PtAuBi2 (P-3m1)

The starting structure is a calculated one from the Open Quantum Materials Database.

The geometry is from r2SCAN (VASP, 450 eV cutoff) under symmetry constraints. Single-point runs followed with RPA@r2SCAN (VASP). Values from the hybrid HSE06 (VASP) and PBEsol (VASP) follow a separate relaxation.

Computing times, on virtual CPUs of a shared Intel Xeon server
Method | k-points | One run
r2SCAN (VASP) | 10×10×7 | not given
r2SCAN (GPAW) | 10×10×7 | 2.4 min on 6 CPUs
PBEsol (VASP) | 10×10×7 | not given
rMS-RPBEl (VASP) | 10×10×7 | not given
MS2 (VASP) | 10×10×7 | not given
HSE06 (VASP) | 8×8×6 | not given
RPA@r2SCAN (VASP) | n/a | not given
One run is the wall time to compute the 4-atom cell from scratch, at fixed geometry with those k-points, plus any analysis of its bands, orbitals and charges, which differs between methods. HSE06 (VASP) takes its exact exchange from every second k-point along each axis. The RPA's time for a cell covers about twenty starts of its program, on the primitive cell and several k-meshes, which count as one run.

The RPA's numerical error is about 5 meV per atom in a crystal with a clear gap and 15 in one without, or at times three times that, so it doesn't resolve smaller differences. The Fermi velocity is from interpolated bands, which at times puts it 10 to 20% too low. HSE06 tends to make a metal's bands too wide and its moments too large, so a GGA is often nearer to measurement. The density of states is a broadened average over interpolated bands, and can be 20% or more from the value at the Fermi level itself.

The crystal is trigonal (P-3m1). Its primitive cell in POSCAR format:
PtAuBi2
1.0
4.4968 0 0
-2.2484 3.8943 0
0 0 5.605
Pt Au Bi
1 1 2
Direct
0 0 0
0 0 0.5
0.3333 0.6667 0.2195
0.6667 0.3333 0.7805

At 0 K, PBEsol finds no imaginary vibration at the zone centre.

Property | r2SCAN | HSE06 | PBEsol | RPA@r2SCAN
Formation energy (eV/atom) | −0.174 | −0.246 | −0.183 | −0.163
Volume per atom (Å³) | 24.54 | 24.35 | 23.92 | n/a
Density of states at E_F (states/eV per atom) | 0.43 | 0.33 | 0.45 | n/a
Highest phonon at Γ (cm⁻¹) | n/a | n/a | 159 | n/a
Mean Fermi velocity (10⁵ m/s) | 6.8 | 8.3 | 6.5 | n/a

It has no band gap in r2SCAN, and the states at the Fermi level are mainly Bi p and Pt d. It has none in HSE06 either.